Relaxed structures: Hf3Zr3PtPd

In Hf3Zr3PtPd, every Pd atom was replaced by Li, Ni or Cu. Each began in the structure of Hf3Zr3PtPd, and the atoms and the lattice relaxed within its symmetry.

Hf3Zr3PtPd (R3), relaxed in r2SCAN (our DFT code):
{"group": "R3", "cell": {"a": 7.676, "c": 9.391}, "sites": [["Hf", "9b", 0.0014, 0.7522, 0.2508], ["Pd", "3a", 0, 0, 0.0012], ["Pt", "3a", 0, 0, 0.499], ["Zr", "9b", 0.0829, 0.4146, 0.4158]]}

Hf3Zr3PtPd (R3), relaxed in PBEsol (our DFT code):
{"group": "R3", "cell": {"a": 7.6, "c": 9.304}, "sites": [["Hf", "9b", 0.001, 0.7514, 0.2505], ["Pd", "3a", 0, 0, 0.0014], ["Pt", "3a", 0, 0, 0.4988], ["Zr", "9b", 0.0828, 0.4152, 0.4161]]}

Hf3Zr3PtPd (R3), relaxed in optPBE-vdW (VASP):
{"group": "R3", "cell": {"a": 7.712, "c": 9.439}, "sites": [["Hf", "9b", 0.0011, 0.7516, 0.2506], ["Pd", "3a", 0, 0, 0.0016], ["Pt", "3a", 0, 0, 0.4986], ["Zr", "9b", 0.0829, 0.4152, 0.4161]]}

Hf3Zr3PtPd (R3), relaxed in r2SCAN+rVV10 (our DFT code):
{"group": "R3", "cell": {"a": 7.647, "c": 9.356}, "sites": [["Hf", "9b", 0.0014, 0.7521, 0.2507], ["Pd", "3a", 0, 0, 0.0012], ["Pt", "3a", 0, 0, 0.499], ["Zr", "9b", 0.0829, 0.4147, 0.4158]]}

Hf3Zr3PtPd (R3), relaxed in HSE06 (our DFT code):
{"group": "R3", "cell": {"a": 7.68, "c": 9.407}, "sites": [["Hf", "9b", 0.0021, 0.7521, 0.2513], ["Pd", "3a", 0, 0, 0.0007], ["Pt", "3a", 0, 0, 0.4994], ["Zr", "9b", 0.0837, 0.4139, 0.4153]]}

Hf3Zr3PtPd (R3), relaxed in HSE12s+SOC (our DFT code):
{"group": "R3", "cell": {"a": 7.676, "c": 9.421}, "sites": [["Hf", "9b", 0.0024, 0.7519, 0.2514], ["Pd", "3a", 0, 0, 0.0008], ["Pt", "3a", 0, 0, 0.4993], ["Zr", "9b", 0.0833, 0.4135, 0.4153]]}

Hf3Zr3PtPd (R3), relaxed in LDA (SIESTA):
{"group": "R3", "cell": {"a": 7.526, "c": 9.208}, "sites": [["Hf", "9b", 0.0009, 0.7517, 0.2504], ["Pd", "3a", 0, 0, 0.0022], ["Pt", "3a", 0, 0, 0.4978], ["Zr", "9b", 0.0827, 0.4157, 0.4163]]}

Hf3Zr3PtLi (R3), relaxed in PBEsol (our DFT code):
{"group": "R3", "cell": {"a": 7.628, "c": 9.4}, "sites": [["Hf", "9b", 0.0042, 0.7521, 0.2516], ["Li", "3a", 0, 0, 0.9999], ["Pt", "3a", 0, 0, 0.4993], ["Zr", "9b", 0.0821, 0.4127, 0.4153]]}

Hf3Zr3PtLi (R3), relaxed in optPBE-vdW (VASP):
{"group": "R3", "cell": {"a": 7.719, "c": 9.585}, "sites": [["Hf", "9b", 0.0045, 0.7507, 0.251], ["Li", "3a", 0, 0, 0.9998], ["Pt", "3a", 0, 0, 0.4991], ["Zr", "9b", 0.0803, 0.4114, 0.4161]]}

Hf3Zr3PtLi (R3), relaxed in r2SCAN+rVV10 (our DFT code):
{"group": "R3", "cell": {"a": 7.67, "c": 9.517}, "sites": [["Hf", "9b", 0.0054, 0.7522, 0.2516], ["Li", "3a", 0, 0, 0.0001], ["Pt", "3a", 0, 0, 0.4994], ["Zr", "9b", 0.0813, 0.4107, 0.4152]]}

Hf3Zr3PtLi (R3), relaxed in HSE12s+SOC (our DFT code):
{"group": "R3", "cell": {"a": 7.707, "c": 9.581}, "sites": [["Hf", "9b", 0.0054, 0.7518, 0.2522], ["Li", "3a", 0, 0, 0.9999], ["Pt", "3a", 0, 0, 0.4995], ["Zr", "9b", 0.0829, 0.4096, 0.4147]]}

Hf3Zr3PtNi (R3), relaxed in PBEsol (our DFT code):
{"group": "R3", "cell": {"a": 7.539, "c": 9.235}, "sites": [["Hf", "9b", 0.0845, 0.6668, 0.9159], ["Ni", "3a", 0, 0, 0.0024], ["Pt", "3a", 0, 0, 0.4989], ["Zr", "9b", 0.0025, 0.2526, 0.7503]]}

Hf3Zr3PtNi (R3), relaxed in optPBE-vdW (VASP):
{"group": "R3", "cell": {"a": 7.655, "c": 9.372}, "sites": [["Hf", "9b", 0.0002, 0.7513, 0.2494], ["Ni", "3a", 0, 0, 0.0025], ["Pt", "3a", 0, 0, 0.4986], ["Zr", "9b", 0.0021, 0.2523, 0.7502]]}

Hf3Zr3PtNi (R3), relaxed in r2SCAN+rVV10 (our DFT code):
{"group": "R3", "cell": {"a": 7.586, "c": 9.281}, "sites": [["Hf", "9b", 0.0851, 0.6668, 0.9158], ["Ni", "3a", 0, 0, 0.0025], ["Pt", "3a", 0, 0, 0.4991], ["Zr", "9b", 0.0028, 0.2529, 0.7504]]}

Hf3Zr3PtNi (R3), relaxed in HSE12s+SOC (our DFT code):
{"group": "R3", "cell": {"a": 7.575, "c": 9.469}, "sites": [["Hf", "9b", 0.0009, 0.7484, 0.2508], ["Ni", "3a", 0, 0, 0.0015], ["Pt", "3a", 0, 0, 0.4997], ["Zr", "9b", 0.0006, 0.2552, 0.7488]]}

Hf3Zr3PtCu (R3), relaxed in PBEsol (our DFT code):
{"group": "R3", "cell": {"a": 7.571, "c": 9.281}, "sites": [["Cu", "3a", 0, 0, 0.0013], ["Hf", "9b", 0.0012, 0.7514, 0.2501], ["Pt", "3a", 0, 0, 0.4989], ["Zr", "9b", 0.0007, 0.2518, 0.7499]]}

Hf3Zr3PtCu (R3), relaxed in optPBE-vdW (VASP):
{"group": "R3", "cell": {"a": 7.686, "c": 9.427}, "sites": [["Cu", "3a", 0, 0, 0.0011], ["Hf", "9b", 0.0014, 0.7514, 0.2504], ["Pt", "3a", 0, 0, 0.4986], ["Zr", "9b", 0.0005, 0.2519, 0.7498]]}

Hf3Zr3PtCu (R3), relaxed in r2SCAN+rVV10 (our DFT code):
{"group": "R3", "cell": {"a": 7.62, "c": 9.334}, "sites": [["Cu", "3a", 0, 0, 0.0014], ["Hf", "9b", 0.0015, 0.7521, 0.2503], ["Pt", "3a", 0, 0, 0.499], ["Zr", "9b", 0.0005, 0.2519, 0.7496]]}

Hf3Zr3PtCu (R3), relaxed in HSE06 (our DFT code):
{"group": "R3", "cell": {"a": 7.657, "c": 9.423}, "sites": [["Cu", "3a", 0, 0, 0.0005], ["Hf", "9b", 0.0024, 0.7515, 0.2512], ["Pt", "3a", 0, 0, 0.4999], ["Zr", "9b", 0.0826, 0.4127, 0.4154]]}

Hf3Zr3PtCu (R3), relaxed in HSE12s+SOC (our DFT code):
{"group": "R3", "cell": {"a": 7.664, "c": 9.434}, "sites": [["Cu", "3a", 0, 0, 0.0005], ["Hf", "9b", 0.003, 0.7518, 0.2513], ["Pt", "3a", 0, 0, 0.4996], ["Zr", "9b", 0.0827, 0.4128, 0.4153]]}

Hf3Zr3PtCu (R3), relaxed in LDA (SIESTA):
{"group": "R3", "cell": {"a": 7.496, "c": 9.173}, "sites": [["Cu", "3a", 0, 0, 0.0021], ["Hf", "9b", 0.0012, 0.752, 0.25], ["Pt", "3a", 0, 0, 0.498], ["Zr", "9b", 0.0016, 0.2519, 0.75]]}
